Monoclinic Ag2CoAu9 from first principles

Ag2CoAu9 was built from Ag2CuIn9 (C2/m; itself made from AgIn3 by substitution) by replacing In by Au, then replacing Cu by Co.

How was it computed?
We optimised the atoms and lattice with plane-wave PBEsol in our DFT code, keeping the symmetry. We then ran the hybrid HSE06 (our DFT code) on the result. For comparison we relaxed it with the machine-learned potential MACE-MPA-0.

Computing times, on virtual CPUs of a shared AMD EPYC server
Method | k-points | One run
PBEsol (our DFT code) | 6×6×6 | 2.1 min on 2 CPUs
r2SCAN (GPAW) | 6×6×6 | not given
mBEEF (VASP) | 6×6×6 | not given
HISS (our DFT code) | 6×6×6 | 4.7 min on 16 CPUs
HSE06 (our DFT code) | 6×6×6 | 4 min on 16 CPUs
MACE-MPA-0 | n/a | 1 s on 1 CPU
One run is the wall time to compute the 12-atom cell from scratch, at fixed geometry with those k-points, plus any analysis of its bands, orbitals and charges, which differs between methods.

HSE06 tends to make a metal's bands too wide and its moments too large, so a GGA is often nearer to measurement. The density of states is a broadened average over interpolated bands, and can be 20% or more from the value at the Fermi level itself. Bulk Ag2CoAu9 was computed with parallel spins. At its relaxed geometry under PBEsol, the lower of two antiparallel starts ends within 15 meV per magnetic atom, so the true order is left open.

Where are the atoms?
The crystal is monoclinic, C2/m (No. 12), with a = 13.933 Å, b = 5.738 Å, c = 4.943 Å, β = 90.1°. Its sites are Co 2b (0, 1/2, 0); Ag 4i (0.1686, 0, 0.337); Au 8j (0.3366, 0.247, 0.164), 4i (0.6652, 0, 0.324), 4h (0, 0.256, 1/2), 2a (0, 0, 0).

What is known of its stability?
At 0 K, MACE-MPA-0 finds no imaginary vibration in a supercell of 24 atoms. In PBEsol it is unstable against its elements.

What does the calculation predict?
Property | PBEsol | HSE06 | MACE-MPA-0
Formation energy (eV/atom) | 0.044 | n/a | 0.049
Spin moment per atom (μB) | 0.15 | 0.17 | n/a
Volume per atom (Å³) | 16.47 | n/a | 17.54
Bulk modulus (GPa) | n/a | n/a | 124
Density of states within 0.4 eV of E_F (states/eV per atom) | 0.53 | 0.23 | n/a

It has no band gap in PBEsol. It has none in HISS or HSE06 either. The force field EAM disagrees on the bulk modulus, giving 163 GPa.